Relaxed structures: Y4ZnGa3

In Y4ZnGa3, every Ga atom was replaced by Al, Si or Ge. Each began in the structure of Y4ZnGa3, and the atoms and the lattice relaxed within its symmetry.

Y4ZnGa3 (P4/mmm), relaxed in PBEsol (our DFT code):
{"group": "P4/mmm", "cell": {"a": 4.98, "c": 7.049}, "sites": [["Ga", "1b", 0, 0, 0.5], ["Ga", "1c", 0.5, 0.5, 0], ["Ga", "1d", 0.5, 0.5, 0.5], ["Y", "4i", 0, 0.5, 0.2488], ["Zn", "1a", 0, 0, 0]]}

Y4ZnGa3 (P4/mmm), relaxed in BLYP (VASP):
{"group": "P4/mmm", "cell": {"a": 5.129, "c": 7.259}, "sites": [["Ga", "1b", 0, 0, 0.5], ["Ga", "1c", 0.5, 0.5, 0], ["Ga", "1d", 0.5, 0.5, 0.5], ["Y", "4i", 0, 0.5, 0.2495], ["Zn", "1a", 0, 0, 0]]}

Y4ZnAl3 (P4/mmm), relaxed in r2SCAN (our DFT code):
{"group": "P4/mmm", "cell": {"a": 5.081, "c": 7.197}, "sites": [["Al", "1b", 0, 0, 0.5], ["Al", "1c", 0.5, 0.5, 0], ["Al", "1d", 0.5, 0.5, 0.5], ["Y", "4i", 0, 0.5, 0.2467], ["Zn", "1a", 0, 0, 0]]}

Y4ZnAl3 (P4/mmm), relaxed in PBEsol (our DFT code):
{"group": "P4/mmm", "cell": {"a": 5.023, "c": 7.13}, "sites": [["Al", "1b", 0, 0, 0.5], ["Al", "1c", 0.5, 0.5, 0], ["Al", "1d", 0.5, 0.5, 0.5], ["Y", "4i", 0, 0.5, 0.2465], ["Zn", "1a", 0, 0, 0]]}

Y4ZnAl3 (P4/mmm), relaxed in BLYP (VASP):
{"group": "P4/mmm", "cell": {"a": 5.157, "c": 7.316}, "sites": [["Al", "1b", 0, 0, 0.5], ["Al", "1c", 0.5, 0.5, 0], ["Al", "1d", 0.5, 0.5, 0.5], ["Y", "4i", 0, 0.5, 0.2475], ["Zn", "1a", 0, 0, 0]]}

Y4ZnSi3 (P4/mmm), unstable to distortion according to a learned potential, relaxed in PBEsol (our DFT code):
{"group": "P4/mmm", "cell": {"a": 4.669, "c": 7.689}, "sites": [["Si", "1b", 0, 0, 0.5], ["Si", "1c", 0.5, 0.5, 0], ["Si", "1d", 0.5, 0.5, 0.5], ["Y", "4i", 0, 0.5, 0.2515], ["Zn", "1a", 0, 0, 0]]}

Y4ZnSi3 (P4/mmm), unstable to distortion according to a learned potential, relaxed in BLYP (VASP):
{"group": "P4/mmm", "cell": {"a": 4.865, "c": 7.793}, "sites": [["Si", "1b", 0, 0, 0.5], ["Si", "1c", 0.5, 0.5, 0], ["Si", "1d", 0.5, 0.5, 0.5], ["Y", "4i", 0, 0.5, 0.2529], ["Zn", "1a", 0, 0, 0]]}

Y4ZnGe3 (P4/mmm), relaxed in PBEsol (our DFT code):
{"group": "P4/mmm", "cell": {"a": 4.737, "c": 7.728}, "sites": [["Ge", "1b", 0, 0, 0.5], ["Ge", "1c", 0.5, 0.5, 0], ["Ge", "1d", 0.5, 0.5, 0.5], ["Y", "4i", 0, 0.5, 0.2496], ["Zn", "1a", 0, 0, 0]]}

Y4ZnGe3 (P4/mmm), relaxed in BLYP (VASP):
{"group": "P4/mmm", "cell": {"a": 4.922, "c": 7.906}, "sites": [["Ge", "1b", 0, 0, 0.5], ["Ge", "1c", 0.5, 0.5, 0], ["Ge", "1d", 0.5, 0.5, 0.5], ["Y", "4i", 0, 0.5, 0.2497], ["Zn", "1a", 0, 0, 0]]}

Y4ZnSi3 (P4/mmm), held on the lattice of Y4ZnGa3, relaxed in r2SCAN (our DFT code):
{"group": "P4/mmm", "cell": {"a": 5.042, "c": 7.114}, "sites": [["Si", "1b", 0, 0, 0.5], ["Si", "1c", 0.5, 0.5, 0], ["Si", "1d", 0.5, 0.5, 0.5], ["Y", "4i", 0, 0.5, 0.2535], ["Zn", "1a", 0, 0, 0]]}

Y4ZnSi3 (P4/mmm), held on the lattice of Y4ZnGa3, relaxed in PBEsol (our DFT code):
{"group": "P4/mmm", "cell": {"a": 4.98, "c": 7.049}, "sites": [["Si", "1b", 0, 0, 0.5], ["Si", "1c", 0.5, 0.5, 0], ["Si", "1d", 0.5, 0.5, 0.5], ["Y", "4i", 0, 0.5, 0.2524], ["Zn", "1a", 0, 0, 0]]}

Y4ZnSi3 (P4/mmm), held on the lattice of Y4ZnGa3, relaxed in BLYP (VASP):
{"group": "P4/mmm", "cell": {"a": 5.129, "c": 7.258}, "sites": [["Si", "1b", 0, 0, 0.5], ["Si", "1c", 0.5, 0.5, 0], ["Si", "1d", 0.5, 0.5, 0.5], ["Y", "4i", 0, 0.5, 0.2546], ["Zn", "1a", 0, 0, 0]]}
